Relaxed structures: TaMo2C3

In TaMo2C3, every Mo atom was replaced by Ti, V or Nb. Each began in the structure of TaMo2C3, and the atoms and the lattice relaxed within its symmetry.

TaMo2C3 (P-6m2), relaxed in PBEsol:
{"group": "P-6m2", "cell": {"a": 2.932, "c": 16.964}, "sites": [["C", "1c", "1/3", "2/3", 0], ["C", "1d", "1/3", "2/3", 0.5], ["C", "2h", "1/3", "2/3", 0.1639], ["C", "2h", "1/3", "2/3", 0.3265], ["Mo", "2g", 0, 0, 0.0824], ["Mo", "2g", 0, 0, 0.2472], ["Ta", "2g", 0, 0, 0.4153]]}

TaMo2C3 (P-6m2), relaxed in r2SCAN:
{"group": "P-6m2", "cell": {"a": 2.952, "c": 17.022}, "sites": [["C", "1c", "1/3", "2/3", 0], ["C", "1d", "1/3", "2/3", 0.5], ["C", "2h", "1/3", "2/3", 0.1639], ["C", "2h", "1/3", "2/3", 0.3267], ["Mo", "2g", 0, 0, 0.0825], ["Mo", "2g", 0, 0, 0.2475], ["Ta", "2g", 0, 0, 0.4155]]}

TaTi2C3 (P-6m2), unstable to distortion according to a learned potential, relaxed in PBEsol:
{"group": "P-6m2", "cell": {"a": 3.014, "c": 16.474}, "sites": [["C", "1c", "1/3", "2/3", 0], ["C", "1d", "1/3", "2/3", 0.5], ["C", "2h", "1/3", "2/3", 0.1639], ["C", "2h", "1/3", "2/3", 0.329], ["Ta", "2g", 0, 0, 0.4124], ["Ti", "2g", 0, 0, 0.0812], ["Ti", "2g", 0, 0, 0.2434]]}

TaTi2C3 (P-6m2), unstable to distortion according to a learned potential, relaxed in r2SCAN:
{"group": "P-6m2", "cell": {"a": 3.04, "c": 16.527}, "sites": [["C", "1c", "1/3", "2/3", 0], ["C", "1d", "1/3", "2/3", 0.5], ["C", "2h", "1/3", "2/3", 0.1644], ["C", "2h", "1/3", "2/3", 0.3299], ["Ta", "2g", 0, 0, 0.4126], ["Ti", "2g", 0, 0, 0.0814], ["Ti", "2g", 0, 0, 0.2438]]}

TaV2C3 (P-6m2), spin-polarized, relaxed in PBEsol:
{"group": "P-6m2", "cell": {"a": 2.9, "c": 16.254}, "sites": [["C", "1c", "1/3", "2/3", 0], ["C", "1d", "1/3", "2/3", 0.5], ["C", "2h", "1/3", "2/3", 0.1603], ["C", "2h", "1/3", "2/3", 0.3196], ["Ta", "2g", 0, 0, 0.4108], ["V", "2g", 0, 0, 0.0803], ["V", "2g", 0, 0, 0.241]]}

TaV2C3 (P-6m2), spin-polarized, relaxed in r2SCAN (doubtful):
{"group": "P-6m2", "cell": {"a": 2.928, "c": 16.333}, "sites": [["C", "1c", "1/3", "2/3", 0], ["C", "1d", "1/3", "2/3", 0.5], ["C", "2h", "1/3", "2/3", 0.1605], ["C", "2h", "1/3", "2/3", 0.3208], ["Ta", "2g", 0, 0, 0.411], ["V", "2g", 0, 0, 0.0805], ["V", "2g", 0, 0, 0.2415]]}

TaNb2C3 (P-6m2), relaxed in PBEsol:
{"group": "P-6m2", "cell": {"a": 3.027, "c": 17.137}, "sites": [["C", "1c", "1/3", "2/3", 0], ["C", "1d", "1/3", "2/3", 0.5], ["C", "2h", "1/3", "2/3", 0.1667], ["C", "2h", "1/3", "2/3", 0.3339], ["Nb", "2g", 0, 0, 0.0834], ["Nb", "2g", 0, 0, 0.25], ["Ta", "2g", 0, 0, 0.4166]]}

TaNb2C3 (P-6m2), relaxed in r2SCAN:
{"group": "P-6m2", "cell": {"a": 3.053, "c": 17.186}, "sites": [["C", "1c", "1/3", "2/3", 0], ["C", "1d", "1/3", "2/3", 0.5], ["C", "2h", "1/3", "2/3", 0.1669], ["C", "2h", "1/3", "2/3", 0.3343], ["Nb", "2g", 0, 0, 0.0834], ["Nb", "2g", 0, 0, 0.25], ["Ta", "2g", 0, 0, 0.4166]]}

TaNb2C3 (P-6m2), held on the lattice of TaMo2C3, relaxed in PBEsol:
{"group": "P-6m2", "cell": {"a": 2.932, "c": 16.964}, "sites": [["C", "1c", "1/3", "2/3", 0], ["C", "1d", "1/3", "2/3", 0.5], ["C", "2h", "1/3", "2/3", 0.1667], ["C", "2h", "1/3", "2/3", 0.3336], ["Nb", "2g", 0, 0, 0.0834], ["Nb", "2g", 0, 0, 0.25], ["Ta", "2g", 0, 0, 0.4166]]}

TaNb2C3 (P-6m2), held on the lattice of TaMo2C3, relaxed in r2SCAN:
{"group": "P-6m2", "cell": {"a": 2.952, "c": 17.022}, "sites": [["C", "1c", "1/3", "2/3", 0], ["C", "1d", "1/3", "2/3", 0.5], ["C", "2h", "1/3", "2/3", 0.1668], ["C", "2h", "1/3", "2/3", 0.3339], ["Nb", "2g", 0, 0, 0.0834], ["Nb", "2g", 0, 0, 0.2501], ["Ta", "2g", 0, 0, 0.4167]]}
